Relaxed structures: MoPd4Ag

Biaxial strain was applied to MoPd4Ag in the (010) plane. Positive strain is tensile. Indices refer to the conventional cell of the ordered crystal (Pmmm). The atoms and the rest of the lattice relaxed, so that the only stress is the imposed one.

MoPd4Ag (Pmmm), relaxed in r2SCAN (VASP):
{"group": "Pmmm", "cell": {"a": 2.765, "b": 3.998, "c": 8.3}, "sites": [["Ag", "1h", 0.5, 0.5, 0.5], ["Mo", "1a", 0, 0, 0], ["Pd", "2q", 0, 0, 0.322], ["Pd", "2t", 0.5, 0.5, 0.1604]]}

MoPd4Ag (Pmmm), relaxed in PBEsol (VASP):
{"group": "Pmmm", "cell": {"a": 2.743, "b": 3.956, "c": 8.218}, "sites": [["Ag", "1h", 0.5, 0.5, 0.5], ["Mo", "1a", 0, 0, 0], ["Pd", "2q", 0, 0, 0.3234], ["Pd", "2t", 0.5, 0.5, 0.1609]]}

MoPd4Ag (Pmmm), relaxed in optPBE-vdW (VASP):
{"group": "Pmmm", "cell": {"a": 2.795, "b": 4.033, "c": 8.39}, "sites": [["Ag", "1h", 0.5, 0.5, 0.5], ["Mo", "1a", 0, 0, 0], ["Pd", "2q", 0, 0, 0.3216], ["Pd", "2t", 0.5, 0.5, 0.1599]]}

MoPd4Ag (Pmmm), -1.2% biaxial strain in the (010) plane, relaxed in r2SCAN (VASP):
{"group": "Pmmm", "cell": {"a": 2.732, "b": 4.054, "c": 8.2}, "sites": [["Ag", "1h", 0.5, 0.5, 0.5], ["Mo", "1a", 0, 0, 0], ["Pd", "2q", 0, 0, 0.3227], ["Pd", "2t", 0.5, 0.5, 0.1614]]}

MoPd4Ag (Pmmm), -1.2% biaxial strain in the (010) plane, relaxed in PBEsol (VASP):
{"group": "Pmmm", "cell": {"a": 2.71, "b": 4.012, "c": 8.12}, "sites": [["Ag", "1h", 0.5, 0.5, 0.5], ["Mo", "1a", 0, 0, 0], ["Pd", "2q", 0, 0, 0.324], ["Pd", "2t", 0.5, 0.5, 0.1618]]}

MoPd4Ag (Pmmm), -1.2% biaxial strain in the (010) plane, relaxed in optPBE-vdW (VASP):
{"group": "Pmmm", "cell": {"a": 2.762, "b": 4.089, "c": 8.289}, "sites": [["Ag", "1h", 0.5, 0.5, 0.5], ["Mo", "1a", 0, 0, 0], ["Pd", "2q", 0, 0, 0.3223], ["Pd", "2t", 0.5, 0.5, 0.1609]]}

MoPd4Ag (Pmmm), +1.2% biaxial strain in the (010) plane, relaxed in r2SCAN (VASP):
{"group": "Pmmm", "cell": {"a": 2.798, "b": 3.941, "c": 8.399}, "sites": [["Ag", "1h", 0.5, 0.5, 0.5], ["Mo", "1a", 0, 0, 0], ["Pd", "2q", 0, 0, 0.3213], ["Pd", "2t", 0.5, 0.5, 0.1595]]}

MoPd4Ag (Pmmm), +1.2% biaxial strain in the (010) plane, relaxed in PBEsol (VASP):
{"group": "Pmmm", "cell": {"a": 2.776, "b": 3.9, "c": 8.317}, "sites": [["Ag", "1h", 0.5, 0.5, 0.5], ["Mo", "1a", 0, 0, 0], ["Pd", "2q", 0, 0, 0.3228], ["Pd", "2t", 0.5, 0.5, 0.1599]]}

MoPd4Ag (Pmmm), +1.2% biaxial strain in the (010) plane, relaxed in optPBE-vdW (VASP):
{"group": "Pmmm", "cell": {"a": 2.829, "b": 3.977, "c": 8.491}, "sites": [["Ag", "1h", 0.5, 0.5, 0.5], ["Mo", "1a", 0, 0, 0], ["Pd", "2q", 0, 0, 0.3208], ["Pd", "2t", 0.5, 0.5, 0.1589]]}

MoPd4Ag (Pmmm), +2.4% biaxial strain in the (010) plane, relaxed in r2SCAN (VASP):
{"group": "Pmmm", "cell": {"a": 2.831, "b": 3.883, "c": 8.499}, "sites": [["Ag", "1h", 0.5, 0.5, 0.5], ["Mo", "1a", 0, 0, 0], ["Pd", "2q", 0, 0, 0.3206], ["Pd", "2t", 0.5, 0.5, 0.1584]]}

MoPd4Ag (Pmmm), +2.4% biaxial strain in the (010) plane, relaxed in PBEsol (VASP):
{"group": "Pmmm", "cell": {"a": 2.809, "b": 3.843, "c": 8.416}, "sites": [["Ag", "1h", 0.5, 0.5, 0.5], ["Mo", "1a", 0, 0, 0], ["Pd", "2q", 0, 0, 0.3221], ["Pd", "2t", 0.5, 0.5, 0.159]]}

MoPd4Ag (Pmmm), +2.4% biaxial strain in the (010) plane, relaxed in optPBE-vdW (VASP):
{"group": "Pmmm", "cell": {"a": 2.862, "b": 3.919, "c": 8.591}, "sites": [["Ag", "1h", 0.5, 0.5, 0.5], ["Mo", "1a", 0, 0, 0], ["Pd", "2q", 0, 0, 0.3201], ["Pd", "2t", 0.5, 0.5, 0.1578]]}

MoPd4Ag (Pmmm), +2.4% biaxial strain in the (010) plane, other dimensions held, relaxed in r2SCAN (VASP):
{"group": "Pmmm", "cell": {"a": 2.831, "b": 3.998, "c": 8.499}, "sites": [["Ag", "1h", 0.5, 0.5, 0.5], ["Mo", "1a", 0, 0, 0], ["Pd", "2q", 0, 0, 0.3183], ["Pd", "2t", 0.5, 0.5, 0.1583]]}

MoPd4Ag (Pmmm), +2.4% biaxial strain in the (010) plane, other dimensions held, relaxed in PBEsol (VASP):
{"group": "Pmmm", "cell": {"a": 2.809, "b": 3.956, "c": 8.416}, "sites": [["Ag", "1h", 0.5, 0.5, 0.5], ["Mo", "1a", 0, 0, 0], ["Pd", "2q", 0, 0, 0.3201], ["Pd", "2t", 0.5, 0.5, 0.1588]]}

MoPd4Ag (Pmmm), +2.4% biaxial strain in the (010) plane, other dimensions held, relaxed in optPBE-vdW (VASP):
{"group": "Pmmm", "cell": {"a": 2.862, "b": 4.033, "c": 8.591}, "sites": [["Ag", "1h", 0.5, 0.5, 0.5], ["Mo", "1a", 0, 0, 0], ["Pd", "2q", 0, 0, 0.3178], ["Pd", "2t", 0.5, 0.5, 0.1576]]}
